Crystal record: BaYZn2Ge2 (P-3m1)

The starting structure is a calculated one from the Alexandria database (agm004751546).

The geometry is from r2SCAN (our DFT code, 500 eV cutoff) under symmetry constraints. Values from PBEsol (our DFT code) and the machine-learned potential PET-OMat-S follow a separate relaxation.

Computing times, on virtual CPUs of a shared AMD EPYC server
Method | k-points | One run
r2SCAN (our DFT code) | 10×10×4 | 37 s on 1 CPU
r2SCAN (GPAW) | 10×10×4 | not given
PBEsol (our DFT code) | 10×10×4 | 27 s on 1 CPU
r2SCAN+SOC (our DFT code) | 10×10×4 | 47 s on 2 CPUs
HSE06 (our DFT code) | 10×10×4 | 36 s on 6 CPUs
PET-OMat-S | n/a | under 1 s on 1 CPU
One run is the wall time to compute the 6-atom cell from scratch, at fixed geometry with those k-points, plus any analysis of its bands, orbitals and charges, which differs between methods.

The density of states is a broadened average over interpolated bands, and can be 20% or more from the value at the Fermi level itself.

Property | r2SCAN | PBEsol | PET-OMat-S
Formation energy (eV/atom) | −0.664 | −0.605 | −0.573
Volume per atom (Å³) | 23.62 | 22.85 | 24.12
Bulk modulus (GPa) | n/a | 63 | 53
Density of states at E_F (states/eV per atom) | 0.55 | 0.61 | n/a
Shear modulus (GPa) | n/a | 41 | 38
Debye temperature from elasticity (K) | n/a | 303 | 291
Highest phonon at Γ (cm⁻¹) | n/a | 242 | 228

It has no band gap in r2SCAN. It has none in HSE06 either.

At 0 K, PBEsol finds no imaginary vibration at the zone centre.

The crystal is trigonal (P-3m1). Its primitive cell in JSON:
{"lattice_angstrom": [[4.2539, 0.0, 0.0], [-2.1269, 3.684, 0.0], [0.0, 0.0, 9.0416]], "species": ["Zn", "Zn", "Ge", "Ge", "Y", "Ba"], "fractional": [[0.3333, 0.6667, 0.2872], [0.6667, 0.3333, 0.7128], [0.3333, 0.6667, 0.7182], [0.6667, 0.3333, 0.2818], [0.0, 0.0, 0.5], [0.0, 0.0, 0.0]]}